Relaxed structures: La2Sc3

Films of La2Sc3 with (11-20) faces were cut to different thicknesses. Each has the bulk's composition, and bare surfaces. Indices refer to the conventional cell of the ordered crystal (R-3m). On the cubic axes of the simpler crystal in which Sc and La aren't told apart, (11-20) is of the type {110}. The in-plane lattice was held at the bulk's, and all atoms relaxed.

La2Sc3 (R-3m), relaxed in PBEsol:
{"group": "R-3m", "cell": {"a": 3.406, "c": 40.56}, "sites": [["La", "6c", 0, 0, 0.4009], ["Sc", "3a", 0, 0, 0], ["Sc", "6c", 0, 0, 0.1974]]}

The (11-20) surface of La2Sc3 (R-3m), 3.4 Å film, relaxed in r2SCAN:
10
Lattice="13.9424 -0.0013 0 -0.8673 5.9621 0 0 0 14.7032" pbc="T T F"
La 2.718 0.549 6.187
La 10.358 5.412 6.187
Sc 8.01 1.941 6.59
Sc -0.434 2.981 6.603
Sc 5.066 4.02 6.59
Sc 0 0 8.1
Sc 5.499 1.039 8.113
Sc 7.576 4.922 8.113
La 10.791 2.431 8.517
La 2.284 3.53 8.517

The (11-20) surface of La2Sc3 (R-3m), 3.4 Å film, relaxed in PBEsol:
10
Lattice="13.6624 0 0 -0.8493 5.8385 0 0 0 14.7032" pbc="T T F"
La 2.638 0.519 6.221
La 10.175 5.32 6.221
Sc 7.864 1.974 6.598
Sc -0.425 2.919 6.561
Sc 4.949 3.864 6.598
Sc 0 0 8.142
Sc 5.374 0.945 8.105
Sc 7.439 4.893 8.105
La 10.6 2.401 8.482
La 2.213 3.438 8.482

The (11-20) surface of La2Sc3 (R-3m), 5.1 Å film, relaxed in r2SCAN:
15
Lattice="13.9424 -0.0013 0 -0.8673 5.9621 0 0 0 16.4064" pbc="T T F"
La 11.128 0.531 6.346
La 1.947 5.43 6.346
Sc 5.523 1.663 6.702
Sc -0.434 2.981 6.71
Sc 7.552 4.298 6.702
Sc 0 0 8.203
Sc 8.157 1.165 8.203
La 2.535 2.303 8.203
La 10.54 3.658 8.203
Sc 4.918 4.796 8.203
Sc 5.523 1.663 9.704
Sc -0.434 2.981 9.697
Sc 7.552 4.298 9.704
La 11.128 0.531 10.06
La 1.947 5.43 10.06

The (11-20) surface of La2Sc3 (R-3m), 5.1 Å film, relaxed in PBEsol:
15
Lattice="13.6624 0 0 -0.8493 5.8385 0 0 0 16.4064" pbc="T T F"
La 10.88 0.556 6.411
La 1.933 5.282 6.411
Sc 5.373 1.632 6.721
Sc -0.425 2.919 6.721
Sc 7.44 4.207 6.721
Sc 0 0 8.203
Sc 8.004 1.199 8.203
La 2.478 2.205 8.203
La 10.335 3.634 8.203
Sc 4.809 4.64 8.203
Sc 5.373 1.632 9.685
Sc -0.425 2.919 9.686
Sc 7.44 4.207 9.685
La 10.88 0.556 9.995
La 1.933 5.282 9.995

The (11-20) surface of La2Sc3 (R-3m), 6.8 Å film, relaxed in r2SCAN:
20
Lattice="13.9424 -0.0013 0 -0.8673 5.9621 0 0 0 18.1096" pbc="T T F"
La 11.157 0.474 6.402
La 1.918 5.487 6.402
Sc -0.434 2.981 6.594
Sc 5.647 1.583 6.668
Sc 7.428 4.378 6.668
La 2.452 2.484 8.031
La 10.623 3.477 8.031
Sc 0 0 8.359
Sc 8.151 1.136 8.381
Sc 4.924 4.825 8.381
Sc 5.357 1.844 9.728
Sc 7.718 4.117 9.728
Sc -0.434 2.981 9.75
La 11.057 0.496 10.078
La 2.019 5.465 10.078
Sc 7.861 1.397 11.442
Sc 5.214 4.564 11.442
Sc 0 0 11.515
La 2.352 2.506 11.708
La 10.724 3.455 11.708

The (11-20) surface of La2Sc3 (R-3m), 6.8 Å film, relaxed in PBEsol:
20
Lattice="13.6624 0 0 -0.8493 5.8385 0 0 0 18.1096" pbc="T T F"
La 10.875 0.534 6.5
La 1.939 5.305 6.5
Sc -0.425 2.919 6.647
Sc 5.466 1.585 6.7
Sc 7.347 4.253 6.7
La 2.417 2.361 8.077
La 10.396 3.478 8.077
Sc 0 0 8.364
Sc 7.995 1.161 8.375
Sc 4.818 4.677 8.375
Sc 5.243 1.758 9.735
Sc -0.425 2.919 9.745
Sc 7.57 4.08 9.735
La 10.821 0.559 10.032
La 1.992 5.28 10.032
Sc 7.772 1.334 11.41
Sc 5.041 4.504 11.41
Sc 0 0 11.463
La 2.363 2.386 11.609
La 10.45 3.453 11.609
